Crystal record: K2Ni2Sn2O7 (P-31m)

The starting structure is that of K2Mg2Si2O7 (P-31m), with Mg replaced by Ni, and Si replaced by Sn.

VASP relaxed the atoms and the lattice in PBE+U, with PBE PAW potentials (O, K_sv, Ni_pv, Sn_d), a 520 eV cutoff, Gaussian smearing of 0.05 eV, U = 6.2 eV on Ni d and 5×5×3 k-points along the computed cell's own vectors. r2SCAN was run once at that geometry, with no U, from the same starting spins. The spins are collinear and spin–orbit coupling is left out, so no moment has an orbital part. An atom's moment is the part within a sphere round it, so the atoms' moments needn't add up to the cell's. In a test, such moments on V to Ni lay typically 0.2 to 0.4 μB from measured ordered moments. In a test, a search of spin orders like the one below ended with antiparallel spins for three in four known antiferromagnets, and with parallel ones for seven in eight ferromagnets.

Computing times, on virtual CPUs of a shared server
Method | k-points | Work | Runs | Total CPU time
PBE+U (VASP) | 5×5×3 | 1 cell of 13 atoms, relaxed | 5 | 85 min
r2SCAN (VASP) | 5×5×3 | 1 cell of 13 atoms, fixed geometry | 1 | 9.9 min
A total includes any relaxation, mostly from another method's geometry, and further runs for band edges, spin states, other properties or references, whose cells and meshes can differ.

The PBE+U formation energy is against the pure elements, each relaxed by the same method but with no U on Ni. It includes the fitted corrections of Wang et al. (2021) that the Materials Project uses: −0.687 eV for each O and −2.541 eV for each Ni. In a test on known compounds, such values lay typically 0.05 eV per atom from measured enthalpies, and over 0.18 in one case of ten. It doesn't show whether the crystal is stable against other compounds.

The crystal is trigonal, P-31m (No. 162), with a = 5.445 Å, c = 7.096 Å. These and the sites are of the conventional cell, and the computed one has 13 atoms.

Element | Site | Position | Spin moment in PBE+U (μB) | Spin moment in r2SCAN (μB)
O | 1b | 0, 0, 1/2 | 0.01 | 0.01
O | 6k | 0, 0.6413, 0.1704 | 0.05 | 0.08
K | 2d | 1/3, 2/3, 1/2 | 0.00 | 0.00
Ni | 2c | 1/3, 2/3, 0 | 1.79 | 1.69
Sn | 2e | 0, 0, 0.2183 | 0.01 | 0.01

Net spin moment of the 13-atom cell: PBE+U gives 4.00 μB, r2SCAN gives 4.00 μB
Formation energy: PBE+U gives −1.683 eV/atom
Volume: PBE+U gives 14.02 Å³ per atom

In PBE+U the state given has parallel spins, and a gap at the computed k-points. Its spins started with sizes of 3 μB on Ni. The crystal was first relaxed from a start with parallel spins, and two other patterns of signs were then tried at that geometry. The first state is the one given. The nearest other had antiparallel spins that cancel, and lay within 1 meV per atom of Ni of it, above or below. So small a difference leaves the true order open. The relaxation kept the symmetry of the atoms and their starting spins. Any distortions of under 0.02 Å were then averaged out.